Relaxed structures: MgLaZnIn

Films of MgLaZnIn with (110) faces were cut to different thicknesses. Each has the bulk's composition, and bare surfaces. The in-plane lattice was held at the bulk's, and all atoms relaxed.

The (110) surface of MgLaZnIn (F-43m), 5.1 Å film, relaxed in r2SCAN:
8
Lattice="7.3227 0 0 0 5.1779 0 0 0 15.557" pbc="T T F"
La 3.673 2.589 6.2
In 1.487 0 6.255
Zn 5.784 0 6.707
Mg 0.04 2.589 6.967
Mg 3.701 0 8.59
Zn 2.122 2.589 8.85
In 5.149 2.589 9.302
La 0.012 0 9.357

The (110) surface of MgLaZnIn (F-43m), 5.1 Å film, relaxed in PBEsol:
8
Lattice="7.2382 0 0 0 5.1182 0 0 0 15.557" pbc="T T F"
In 1.511 0 6.256
La 3.635 2.559 6.26
Zn 5.686 0 6.72
Mg 0.025 2.559 6.925
Mg 3.644 0 8.632
Zn 2.067 2.559 8.837
La 0.016 0 9.297
In 5.131 2.559 9.301

The (110) surface of MgLaZnIn (F-43m), 7.7 Å film, relaxed in r2SCAN:
12
Lattice="7.3227 0 0 0 5.1779 0 0 0 18.1139" pbc="T T F"
In 1.605 0 6.099
La 3.63 2.589 6.459
Zn 5.561 0 6.645
Mg 0.106 2.589 6.691
La 0.108 0 9.057
Mg 3.632 0 9.057
Zn 1.953 2.589 9.057
In 5.455 2.589 9.057
Mg 0.106 2.589 11.423
Zn 5.561 0 11.469
La 3.63 2.589 11.655
In 1.605 0 12.015

The (110) surface of MgLaZnIn (F-43m), 7.7 Å film, relaxed in PBEsol:
12
Lattice="7.2382 0 0 0 5.1182 0 0 0 18.1139" pbc="T T F"
In 1.646 0 6.176
La 3.6 2.559 6.505
Zn 5.46 0 6.694
Mg 0.094 2.559 6.694
La 0.093 0 9.057
Mg 3.56 0 9.057
Zn 1.918 2.559 9.057
In 5.402 2.559 9.057
Zn 5.46 0 11.42
Mg 0.094 2.559 11.42
La 3.6 2.559 11.609
In 1.646 0 11.937

The (110) surface of MgLaZnIn (F-43m), 10.2 Å film, relaxed in r2SCAN:
16
Lattice="7.3227 0 0 0 5.1779 0 0 0 20.6709" pbc="T T F"
In 1.546 0 6.043
La 3.589 2.589 6.499
Zn 5.592 0 6.565
Mg 0.081 2.589 6.617
La 0.086 0 9.021
Mg 3.657 0 9.015
In 5.487 2.589 9.033
Zn 1.93 2.589 9.093
In 1.825 0 11.637
Zn 5.591 0 11.578
La 3.748 2.589 11.65
Mg 7.319 2.589 11.656
Mg 3.742 0 14.054
Zn 1.931 2.589 14.106
La 7.25 0 14.172
In 5.207 2.589 14.628

The (110) surface of MgLaZnIn (F-43m), 10.2 Å film, relaxed in PBEsol:
16
Lattice="7.2382 0 0 0 5.1182 0 0 0 20.6709" pbc="T T F"
In 1.594 0 6.117
Zn 5.467 0 6.633
Mg 0.079 2.559 6.635
La 3.557 2.559 6.575
La 0.081 0 9.021
Mg 3.602 0 9.035
Zn 1.898 2.559 9.125
In 5.437 2.559 9.065
Zn 5.517 0 11.546
In 1.818 0 11.606
La 3.7 2.559 11.65
Mg 7.221 2.559 11.636
Mg 3.698 0 14.036
Zn 1.847 2.559 14.038
La 7.176 0 14.096
In 5.213 2.559 14.554

The (110) surface of MgLaZnIn (F-43m), 12.8 Å film, relaxed in r2SCAN:
20
Lattice="7.3227 0 0 0 5.1779 0 0 0 23.2278" pbc="T T F"
In 1.535 0 6.055
Zn 5.584 0 6.521
La 3.592 2.589 6.478
Mg 0.048 2.589 6.576
La 0.065 0 9.045
Mg 3.642 0 8.962
Zn 1.907 2.589 9.036
In 5.483 2.589 8.988
In 1.871 0 11.614
Zn 5.573 0 11.614
Mg 0.042 2.589 11.614
La 3.721 2.589 11.614
La 0.065 0 14.183
Zn 1.907 2.589 14.192
In 5.483 2.589 14.24
Mg 3.642 0 14.266
Zn 5.584 0 16.707
Mg 0.048 2.589 16.652
La 3.592 2.589 16.75
In 1.535 0 17.173

The (110) surface of MgLaZnIn (F-43m), 12.8 Å film, relaxed in PBEsol:
20
Lattice="7.2382 0 0 0 5.1182 0 0 0 23.2278" pbc="T T F"
In 1.586 0 6.149
Zn 5.468 0 6.606
Mg 0.044 2.559 6.618
La 3.562 2.559 6.566
La 0.067 0 9.046
Mg 3.594 0 9.003
In 5.435 2.559 9.044
Zn 1.875 2.559 9.077
In 1.825 0 11.614
Zn 5.511 0 11.614
Mg 0.029 2.559 11.614
La 3.66 2.559 11.614
La 0.067 0 14.181
Mg 3.594 0 14.225
Zn 1.875 2.559 14.151
In 5.435 2.559 14.184
Zn 5.468 0 16.622
Mg 0.044 2.559 16.61
La 3.562 2.559 16.662
In 1.586 0 17.079
